Relaxed structures: GaAl2P3

One point defect at a time was put into GaAl2P3: P vacancy (next to 1 Al and 3 Ga); P vacancy (next to 4 Al); P vacancy (next to 3 Al and 1 Ga). The perfect cell has 24 atoms. Its lattice was held, and the atoms relaxed.

A neutral P vacancy (next to 1 Al and 3 Ga) in GaAl2P3 (P3m1), 24-atom cell, spin-polarized, relaxed in r2SCAN (VASP):
{"group": "P3m1", "cell": {"a": 7.729, "c": 9.463}, "sites": [["Al", "1a", 0, 0, 0.6965], ["Al", "1b", "1/3", "2/3", 0.3255], ["Al", "3d", 0.3291, 0.1645, 0.3357], ["Al", "3d", 0.5004, 0.0008, 0.665], ["Ga", "1c", "2/3", "1/3", 0.0034], ["Ga", "3d", 0.1635, 0.3271, 0.9912], ["P", "1b", "1/3", "2/3", 0.5796], ["P", "1c", "2/3", "1/3", 0.2566], ["P", "3d", 0.1649, 0.3299, 0.2444], ["P", "3d", 0.3258, 0.1629, 0.5892], ["P", "3d", 0.5009, 0.0018, 0.9149]]}

A neutral P vacancy (next to 1 Al and 3 Ga) in GaAl2P3 (P3m1), 24-atom cell, spin-polarized, relaxed in PBEsol (VASP):
{"group": "P3m1", "cell": {"a": 7.722, "c": 9.456}, "sites": [["Al", "1b", "1/3", "2/3", 0.7055], ["Al", "1c", "2/3", "1/3", 0.324], ["Al", "3d", 0.1693, 0.3385, 0.3365], ["Al", "3d", 0.3317, 0.1659, 0.6639], ["Ga", "1a", 0, 0, 0.0041], ["Ga", "3d", 0.0073, 0.5036, 0.9897], ["P", "1a", 0, 0, 0.2577], ["P", "1c", "2/3", "1/3", 0.5786], ["P", "3d", 0.004, 0.502, 0.2426], ["P", "3d", 0.172, 0.3439, 0.5902], ["P", "3d", 0.3311, 0.1656, 0.9146]]}

A neutral P vacancy (next to 1 Al and 3 Ga) in GaAl2P3 (P3m1), 24-atom cell, spin-polarized, relaxed in LDA (GPAW):
{"group": "P3m1", "cell": {"a": 7.69, "c": 9.414}, "sites": [["Al", "1a", 0, 0, 0.7025], ["Al", "1b", "1/3", "2/3", 0.3238], ["Al", "3d", 0.3282, 0.1641, 0.3368], ["Al", "3d", 0.5006, 0.0011, 0.6641], ["Ga", "1c", "2/3", "1/3", 0.0039], ["Ga", "3d", 0.1612, 0.3224, 0.9896], ["P", "1b", "1/3", "2/3", 0.5783], ["P", "1c", "2/3", "1/3", 0.2586], ["P", "3d", 0.1646, 0.3292, 0.2437], ["P", "3d", 0.3236, 0.1618, 0.5903], ["P", "3d", 0.5008, 0.0015, 0.9141]]}

A neutral P vacancy (next to 4 Al) in GaAl2P3 (P3m1), 24-atom cell, spin-polarized, relaxed in r2SCAN (VASP):
{"group": "P3m1", "cell": {"a": 7.729, "c": 9.463}, "sites": [["Al", "1a", 0, 0, 0.3682], ["Al", "1c", "2/3", "1/3", 0.6698], ["Al", "3d", 0.1617, 0.3235, 0.6567], ["Al", "3d", 0.5005, 0.0009, 0.3311], ["Ga", "1b", "1/3", "2/3", 0.9904], ["Ga", "3d", 0.329, 0.1645, 0.0038], ["P", "1b", "1/3", "2/3", 0.2449], ["P", "1c", "2/3", "1/3", 0.9234], ["P", "3d", 0.1641, 0.3281, 0.9095], ["P", "3d", 0.3249, 0.1624, 0.2568], ["P", "3d", 0.5007, 0.0015, 0.582]]}

A neutral P vacancy (next to 4 Al) in GaAl2P3 (P3m1), 24-atom cell, spin-polarized, relaxed in PBEsol (VASP):
{"group": "P3m1", "cell": {"a": 7.722, "c": 9.456}, "sites": [["Al", "1a", 0, 0, 0.3737], ["Al", "1c", "2/3", "1/3", 0.6708], ["Al", "3d", 0.1607, 0.3213, 0.6555], ["Al", "3d", 0.5007, 0.0013, 0.3302], ["Ga", "1b", "1/3", "2/3", 0.9893], ["Ga", "3d", 0.3281, 0.1641, 0.0042], ["P", "1b", "1/3", "2/3", 0.244], ["P", "1c", "2/3", "1/3", 0.9254], ["P", "3d", 0.164, 0.3279, 0.909], ["P", "3d", 0.3227, 0.1614, 0.257], ["P", "3d", 0.5007, 0.0014, 0.5817]]}

A neutral P vacancy (next to 4 Al) in GaAl2P3 (P3m1), 24-atom cell, spin-polarized, relaxed in LDA (GPAW):
{"group": "P3m1", "cell": {"a": 7.69, "c": 9.414}, "sites": [["Al", "1a", 0, 0, 0.374], ["Al", "1c", "2/3", "1/3", 0.6705], ["Al", "3d", 0.1613, 0.3226, 0.6552], ["Al", "3d", 0.5007, 0.0014, 0.3304], ["Ga", "1b", "1/3", "2/3", 0.9899], ["Ga", "3d", 0.3281, 0.164, 0.0043], ["P", "1b", "1/3", "2/3", 0.2453], ["P", "1c", "2/3", "1/3", 0.9244], ["P", "3d", 0.1641, 0.3282, 0.908], ["P", "3d", 0.3227, 0.1613, 0.258], ["P", "3d", 0.5008, 0.0016, 0.5815]]}

A neutral P vacancy (next to 3 Al and 1 Ga) in GaAl2P3 (P3m1), 24-atom cell, spin-polarized, relaxed in r2SCAN (VASP):
{"group": "P3m1", "cell": {"a": 7.729, "c": 9.463}, "sites": [["Al", "1b", "1/3", "2/3", 0.6596], ["Al", "1c", "2/3", "1/3", 0.3368], ["Al", "3d", 0.167, 0.3339, 0.325], ["Al", "3d", 0.3292, 0.1646, 0.6703], ["Ga", "1a", 0, 0, 0.0451], ["Ga", "3d", 0.5016, 0.0033, 0.9948], ["P", "1b", "1/3", "2/3", 0.9125], ["P", "1c", "2/3", "1/3", 0.5899], ["P", "3d", 0.1648, 0.3296, 0.5771], ["P", "3d", 0.323, 0.1615, 0.9223], ["P", "3d", 0.5015, 0.003, 0.2461]]}

A neutral P vacancy (next to 3 Al and 1 Ga) in GaAl2P3 (P3m1), 24-atom cell, spin-polarized, relaxed in PBEsol (VASP):
{"group": "P3m1", "cell": {"a": 7.722, "c": 9.456}, "sites": [["Al", "1b", "1/3", "2/3", 0.6578], ["Al", "1c", "2/3", "1/3", 0.3376], ["Al", "3d", 0.1643, 0.3285, 0.3222], ["Al", "3d", 0.3278, 0.1639, 0.6712], ["Ga", "1a", 0, 0, 0.0501], ["Ga", "3d", 0.5017, 0.0034, 0.9948], ["P", "1b", "1/3", "2/3", 0.9122], ["P", "1c", "2/3", "1/3", 0.5921], ["P", "3d", 0.1644, 0.3289, 0.5754], ["P", "3d", 0.3208, 0.1604, 0.9242], ["P", "3d", 0.5014, 0.0027, 0.2457]]}

A neutral P vacancy (next to 3 Al and 1 Ga) in GaAl2P3 (P3m1), 24-atom cell, spin-polarized, relaxed in LDA (GPAW):
{"group": "P3m1", "cell": {"a": 7.69, "c": 9.414}, "sites": [["Al", "1b", "1/3", "2/3", 0.6572], ["Al", "1c", "2/3", "1/3", 0.3383], ["Al", "3d", 0.165, 0.3299, 0.3224], ["Al", "3d", 0.3277, 0.1638, 0.6709], ["Ga", "1a", 0, 0, 0.0531], ["Ga", "3d", 0.5019, 0.0038, 0.9943], ["P", "1b", "1/3", "2/3", 0.911], ["P", "1c", "2/3", "1/3", 0.5925], ["P", "3d", 0.1644, 0.3289, 0.5753], ["P", "3d", 0.3191, 0.1595, 0.9234], ["P", "3d", 0.5015, 0.0031, 0.2465]]}
